Crystal record: LiCu3ZrSe4 (P-43m)

LiCu3ZrSe4 was modelled from LiAg3ZrSe4 (P-43m) by replacing Ag by Cu.

Method
Structure relaxed by HSE06 in the program VASP. Also run on that structure: LAK (VASP). Relaxed separately: r2SCAN (VASP) and the machine-learned potential SevenNet-0.

Computing times, on virtual CPUs of a shared Intel Xeon server
Method | k-points | One run
HSE06 (VASP) | 3×3×3 | 6.4 min on 8 CPUs
r2SCAN (VASP) | 5×5×5 | 4.2 min on 2 CPUs
LAK (VASP) | 5×5×5 | 8.2 min on 1 CPU
TM (VASP) | 5×5×5 | 4.4 min on 2 CPUs
SCAN0 (VASP) | 3×3×3 | 5.6 min on 4 CPUs
SevenNet-0 | n/a | under 1 s on 1 CPU
One run is the wall time to compute the 9-atom cell from scratch, at fixed geometry with those k-points, plus any analysis of its bands, orbitals and charges, which differs between methods. Semilocal runs correct the energies, forces and stresses of HSE06 (VASP) for a coarse k-mesh, and a single run's time leaves them out.

The HSE06 k-mesh is coarse, which can put its gap about 0.05 eV off.

Structure
{"space_group": "P-43m (No. 215)", "abc_angstrom": [5.853, 5.853, 5.853], "angles": [90, 90, 90], "sites": [["Li", "1a", 0, 0, 0], ["Se", "4e", 0.2526, 0.2526, 0.2526], ["Zr", "1b", 0.5, 0.5, 0.5], ["Cu", "3c", 0, 0.5, 0.5]]}

Li has 4 Se at 2.56 Å.

Properties
Band gap (eV): HSE06 gives 2.70, r2SCAN gives 1.96, LAK gives 2.06
Formation energy (eV/atom): HSE06 gives −0.910, r2SCAN gives −0.848, SevenNet-0 gives −0.720
Volume per atom (Å³): HSE06 gives 22.28, r2SCAN gives 21.81, SevenNet-0 gives 22.28
Bulk modulus (GPa): SevenNet-0 gives 44

In HSE06 the conduction edge is mainly Cu s and Se s. SCAN0 typically makes a semiconductor's gap 0.7 eV too wide. The hybrid SCAN0 in the program VASP disagrees on the band gap, giving 3.62 eV.

Stability
At 0 K, SevenNet-0 finds no imaginary vibration in a supercell of 72 atoms.